Relaxed structures: NiCu3

Films of NiCu3 with (11-20) faces were cut to different thicknesses. Each has the bulk's composition, and bare surfaces. Indices refer to the conventional cell of the ordered crystal (R-3m). On the cubic axes of the simpler crystal in which Ni and Cu aren't told apart, (11-20) is of the type {110}. The in-plane lattice was held at the bulk's, and all atoms relaxed.

The (11-20) surface of NiCu3 (R-3m), 3.7 Å film, spin-polarized, relaxed in PBEsol (VASP):
12
Lattice="8.3181 0 0 -0.7485 4.2565 0 0 0 15.4952" pbc="T T F"
Cu 4.159 0 6.535
Cu 1.866 1.089 6.543
Cu 5.703 3.167 6.543
Ni -0.374 2.128 6.63
Ni 0 0 7.748
Cu 6.06 1.023 7.748
Cu 3.785 2.128 7.748
Cu 1.509 3.233 7.748
Ni -0.374 2.128 8.865
Cu 4.159 0 8.96
Cu 1.866 1.089 8.953
Cu 5.703 3.167 8.953

The (11-20) surface of NiCu3 (R-3m), 5.0 Å film, spin-polarized, relaxed in PBEsol (VASP):
16
Lattice="8.3181 0 0 -0.7485 4.2565 0 0 0 16.7428" pbc="T T F"
Cu 4.159 0 6.564
Cu 1.856 1.073 6.563
Cu 5.714 3.184 6.563
Ni -0.374 2.128 6.661
Ni 0 0 7.728
Cu 6.064 1.039 7.693
Cu 3.785 2.128 7.681
Cu 1.506 3.218 7.693
Cu 1.88 1.089 9.049
Ni -0.374 2.128 9.015
Cu 5.69 3.167 9.049
Cu 4.159 0 9.062
Ni 0 0 10.082
Cu 6.088 1.055 10.18
Cu 3.785 2.128 10.179
Cu 1.481 3.201 10.18

The (11-20) surface of NiCu3 (R-3m), 6.2 Å film, relaxed in PBEsol (VASP):
20
Lattice="8.3181 0 0 -0.7485 4.2565 0 0 0 17.9904" pbc="T T F"
Cu 4.159 0 6.534
Cu 1.854 1.071 6.545
Cu 5.716 3.185 6.545
Ni -0.374 2.128 6.678
Ni 0 0 7.746
Cu 6.062 1.037 7.706
Cu 3.785 2.128 7.693
Cu 1.508 3.22 7.706
Cu 4.159 0 8.995
Cu 1.872 1.089 8.995
Ni -0.374 2.128 8.995
Cu 5.697 3.167 8.995
Ni 0 0 10.245
Cu 6.062 1.037 10.284
Cu 3.785 2.128 10.297
Cu 1.508 3.22 10.284
Ni -0.374 2.128 11.313
Cu 1.854 1.071 11.445
Cu 5.716 3.185 11.445
Cu 4.159 0 11.457

The (11-20) surface of NiCu3 (R-3m), 7.5 Å film, spin-polarized, relaxed in PBEsol (VASP):
24
Lattice="8.3181 0 0 -0.7485 4.2565 0 0 0 19.238" pbc="T T F"
Cu 4.159 0 6.545
Cu 1.849 1.067 6.557
Cu 5.721 3.189 6.557
Ni -0.374 2.128 6.677
Cu 6.062 1.039 7.701
Cu 3.785 2.128 7.686
Cu 1.508 3.217 7.701
Ni 0 0 7.772
Cu 4.159 0 9.002
Cu 1.872 1.086 9.008
Ni -0.374 2.128 9.001
Cu 5.698 3.17 9.008
Ni 0 0 10.237
Cu 6.072 1.042 10.23
Cu 3.785 2.128 10.236
Cu 1.497 3.215 10.23
Cu 1.882 1.089 11.537
Ni -0.374 2.128 11.466
Cu 5.687 3.167 11.537
Cu 4.159 0 11.552
Ni 0 0 12.561
Cu 6.095 1.061 12.681
Cu 3.785 2.128 12.693
Cu 1.474 3.195 12.681
